Relaxed structures: HfPt2Au

Biaxial strain was applied to HfPt2Au in the (001) plane. Positive strain is tensile. The atoms and the rest of the lattice relaxed, so that the only stress is the imposed one.

HfPt2Au (I4/mmm), relaxed in LDA (VASP):
{"group": "I4/mmm", "cell": {"a": 4.009, "c": 7.981}, "sites": [["Au", "2b", 0, 0, 0.5], ["Hf", "2a", 0, 0, 0], ["Pt", "4d", 0, 0.5, 0.25]]}

HfPt2Au (I4/mmm), relaxed in r2SCAN-L (VASP):
{"group": "I4/mmm", "cell": {"a": 4.094, "c": 8.082}, "sites": [["Au", "2b", 0, 0, 0.5], ["Hf", "2a", 0, 0, 0], ["Pt", "4d", 0, 0.5, 0.25]]}

HfPt2Au (I4/mmm), relaxed in r2SCAN+D3(BJ)-ATM (our DFT code):
{"group": "I4/mmm", "cell": {"a": 4.057, "c": 8.043}, "sites": [["Au", "2b", 0, 0, 0.5], ["Hf", "2a", 0, 0, 0], ["Pt", "4d", 0, 0.5, 0.25]]}

HfPt2Au (I4/mmm), relaxed in HISS+SOC (our DFT code):
{"group": "I4/mmm", "cell": {"a": 4.044, "c": 8.035}, "sites": [["Au", "2b", 0, 0, 0.5], ["Hf", "2a", 0, 0, 0], ["Pt", "4d", 0, 0.5, 0.25]]}

HfPt2Au (I4/mmm), relaxed in HSE06 (our DFT code):
{"group": "I4/mmm", "cell": {"a": 4.063, "c": 8.055}, "sites": [["Au", "2b", 0, 0, 0.5], ["Hf", "2a", 0, 0, 0], ["Pt", "4d", 0, 0.5, 0.25]]}

HfPt2Au (I4/mmm), -1% biaxial strain in the (001) plane, relaxed in r2SCAN (our DFT code):
{"group": "I4/mmm", "cell": {"a": 4.026, "c": 8.147}, "sites": [["Au", "2b", 0, 0, 0.5], ["Hf", "2a", 0, 0, 0], ["Pt", "4d", 0, 0.5, 0.25]]}

HfPt2Au (I4/mmm), -1% biaxial strain in the (001) plane, relaxed in PBEsol (our DFT code):
{"group": "I4/mmm", "cell": {"a": 3.997, "c": 8.117}, "sites": [["Au", "2b", 0, 0, 0.5], ["Hf", "2a", 0, 0, 0], ["Pt", "4d", 0, 0.5, 0.25]]}

HfPt2Au (I4/mmm), -1% biaxial strain in the (001) plane, relaxed in HSE06 (our DFT code):
{"group": "I4/mmm", "cell": {"a": 4.022, "c": 8.138}, "sites": [["Au", "2b", 0, 0, 0.5], ["Hf", "2a", 0, 0, 0], ["Pt", "4d", 0, 0.5, 0.25]]}

HfPt2Au (I4/mmm), -0.5% biaxial strain in the (001) plane, relaxed in r2SCAN (our DFT code):
{"group": "I4/mmm", "cell": {"a": 4.046, "c": 8.103}, "sites": [["Au", "2b", 0, 0, 0.5], ["Hf", "2a", 0, 0, 0], ["Pt", "4d", 0, 0.5, 0.25]]}

HfPt2Au (I4/mmm), -0.5% biaxial strain in the (001) plane, relaxed in PBEsol (our DFT code):
{"group": "I4/mmm", "cell": {"a": 4.017, "c": 8.073}, "sites": [["Au", "2b", 0, 0, 0.5], ["Hf", "2a", 0, 0, 0], ["Pt", "4d", 0, 0.5, 0.25]]}

HfPt2Au (I4/mmm), -0.5% biaxial strain in the (001) plane, relaxed in HSE06 (our DFT code):
{"group": "I4/mmm", "cell": {"a": 4.042, "c": 8.098}, "sites": [["Au", "2b", 0, 0, 0.5], ["Hf", "2a", 0, 0, 0], ["Pt", "4d", 0, 0.5, 0.25]]}

HfPt2Au (I4/mmm), +0.5% biaxial strain in the (001) plane, relaxed in r2SCAN (our DFT code):
{"group": "I4/mmm", "cell": {"a": 4.087, "c": 8.014}, "sites": [["Au", "2b", 0, 0, 0.5], ["Hf", "2a", 0, 0, 0], ["Pt", "4d", 0, 0.5, 0.25]]}

HfPt2Au (I4/mmm), +0.5% biaxial strain in the (001) plane, relaxed in PBEsol (our DFT code):
{"group": "I4/mmm", "cell": {"a": 4.057, "c": 7.984}, "sites": [["Au", "2b", 0, 0, 0.5], ["Hf", "2a", 0, 0, 0], ["Pt", "4d", 0, 0.5, 0.25]]}

HfPt2Au (I4/mmm), +0.5% biaxial strain in the (001) plane, relaxed in HSE06 (our DFT code):
{"group": "I4/mmm", "cell": {"a": 4.083, "c": 8.015}, "sites": [["Au", "2b", 0, 0, 0.5], ["Hf", "2a", 0, 0, 0], ["Pt", "4d", 0, 0.5, 0.25]]}

HfPt2Au (I4/mmm), +1% biaxial strain in the (001) plane, relaxed in r2SCAN (our DFT code):
{"group": "I4/mmm", "cell": {"a": 4.107, "c": 7.972}, "sites": [["Au", "2b", 0, 0, 0.5], ["Hf", "2a", 0, 0, 0], ["Pt", "4d", 0, 0.5, 0.25]]}

HfPt2Au (I4/mmm), +1% biaxial strain in the (001) plane, relaxed in PBEsol (our DFT code):
{"group": "I4/mmm", "cell": {"a": 4.078, "c": 7.941}, "sites": [["Au", "2b", 0, 0, 0.5], ["Hf", "2a", 0, 0, 0], ["Pt", "4d", 0, 0.5, 0.25]]}

HfPt2Au (I4/mmm), +1% biaxial strain in the (001) plane, relaxed in LDA (VASP):
{"group": "I4/mmm", "cell": {"a": 4.049, "c": 7.892}, "sites": [["Au", "2b", 0, 0, 0.5], ["Hf", "2a", 0, 0, 0], ["Pt", "4d", 0, 0.5, 0.25]]}

HfPt2Au (I4/mmm), +1% biaxial strain in the (001) plane, relaxed in r2SCAN-L (VASP):
{"group": "I4/mmm", "cell": {"a": 4.135, "c": 7.995}, "sites": [["Au", "2b", 0, 0, 0.5], ["Hf", "2a", 0, 0, 0], ["Pt", "4d", 0, 0.5, 0.25]]}

HfPt2Au (I4/mmm), +1% biaxial strain in the (001) plane, relaxed in r2SCAN+D3(BJ)-ATM (our DFT code):
{"group": "I4/mmm", "cell": {"a": 4.098, "c": 7.956}, "sites": [["Au", "2b", 0, 0, 0.5], ["Hf", "2a", 0, 0, 0], ["Pt", "4d", 0, 0.5, 0.25]]}

HfPt2Au (I4/mmm), +1% biaxial strain in the (001) plane, relaxed in HISS+SOC (our DFT code):
{"group": "I4/mmm", "cell": {"a": 4.085, "c": 7.949}, "sites": [["Au", "2b", 0, 0, 0.5], ["Hf", "2a", 0, 0, 0], ["Pt", "4d", 0, 0.5, 0.25]]}

HfPt2Au (I4/mmm), +1% biaxial strain in the (001) plane, relaxed in HSE06 (our DFT code):
{"group": "I4/mmm", "cell": {"a": 4.103, "c": 7.974}, "sites": [["Au", "2b", 0, 0, 0.5], ["Hf", "2a", 0, 0, 0], ["Pt", "4d", 0, 0.5, 0.25]]}

HfPt2Au (I4/mmm), +1% biaxial strain in the (001) plane, other dimensions held, relaxed in r2SCAN (our DFT code):
{"group": "I4/mmm", "cell": {"a": 4.107, "c": 8.058}, "sites": [["Au", "2b", 0, 0, 0.5], ["Hf", "2a", 0, 0, 0], ["Pt", "4d", 0, 0.5, 0.25]]}

HfPt2Au (I4/mmm), +1% biaxial strain in the (001) plane, other dimensions held, relaxed in PBEsol (our DFT code):
{"group": "I4/mmm", "cell": {"a": 4.078, "c": 8.028}, "sites": [["Au", "2b", 0, 0, 0.5], ["Hf", "2a", 0, 0, 0], ["Pt", "4d", 0, 0.5, 0.25]]}

HfPt2Au (I4/mmm), +1% biaxial strain in the (001) plane, other dimensions held, relaxed in HSE06 (our DFT code):
{"group": "I4/mmm", "cell": {"a": 4.103, "c": 8.056}, "sites": [["Au", "2b", 0, 0, 0.5], ["Hf", "2a", 0, 0, 0], ["Pt", "4d", 0, 0.5, 0.25]]}
